Relaxed structures: YbPtBi

In YbPtBi, one Pt atom in 16 was replaced by Al or Pd. All runs used one cell of 48 atoms, in which the atoms and the lattice relaxed.

YbPtBi (F-43m), relaxed in r2SCAN:
{"group": "F-43m", "cell": {"a": 6.709}, "sites": [["Bi", "4b", 0, 0, 0.5], ["Pt", "4c", 0.25, 0.25, 0.25], ["Yb", "4a", 0, 0, 0]]}

YbPtBi (F-43m), relaxed in PBEsol:
{"group": "F-43m", "cell": {"a": 6.66}, "sites": [["Bi", "4b", 0, 0, 0.5], ["Pt", "4c", 0.25, 0.25, 0.25], ["Yb", "4a", 0, 0, 0]]}

Al substituting for Pt in YbPtBi (F-43m), 1 in 16, relaxed in r2SCAN:
{"group": "I-43m", "cell": {"a": 13.445}, "sites": [["Al", "2a", 0, 0, 0], ["Bi", "8c", 0.1244, 0.1244, 0.1244], ["Bi", "24g", 0.1234, 0.375, 0.375], ["Pt", "6b", 0, 0, 0.5], ["Pt", "24g", 0.0011, 0.2515, 0.7485], ["Yb", "8c", 0.1312, 0.1312, 0.8688], ["Yb", "24g", 0.1246, 0.1246, 0.3745]]}

Al substituting for Pt in YbPtBi (F-43m), 1 in 16, relaxed in PBEsol:
{"group": "I-43m", "cell": {"a": 13.343}, "sites": [["Al", "2a", 0, 0, 0], ["Bi", "8c", 0.1251, 0.1251, 0.1251], ["Bi", "24g", 0.1237, 0.375, 0.375], ["Pt", "6b", 0, 0, 0.5], ["Pt", "24g", 0.0009, 0.2512, 0.7488], ["Yb", "8c", 0.1304, 0.1304, 0.8696], ["Yb", "24g", 0.1247, 0.1247, 0.3748]]}

Pd substituting for Pt in YbPtBi (F-43m), 1 in 16, relaxed in r2SCAN:
{"group": "I-43m", "cell": {"a": 13.418}, "sites": [["Bi", "8c", 0.1248, 0.1248, 0.1248], ["Bi", "24g", 0.1246, 0.375, 0.375], ["Pd", "2a", 0, 0, 0], ["Pt", "6b", 0, 0, 0.5], ["Pt", "24g", 0.0005, 0.2502, 0.7498], ["Yb", "8c", 0.1254, 0.1254, 0.8746], ["Yb", "24g", 0.125, 0.125, 0.3744]]}

Pd substituting for Pt in YbPtBi (F-43m), 1 in 16, relaxed in PBEsol:
{"group": "I-43m", "cell": {"a": 13.319}, "sites": [["Bi", "8c", 0.1246, 0.1246, 0.1246], ["Bi", "24g", 0.1247, 0.375, 0.375], ["Pd", "2a", 0, 0, 0], ["Pt", "6b", 0, 0, 0.5], ["Pt", "24g", 0.0004, 0.2501, 0.7499], ["Yb", "8c", 0.1254, 0.1254, 0.8746], ["Yb", "24g", 0.125, 0.125, 0.3745]]}
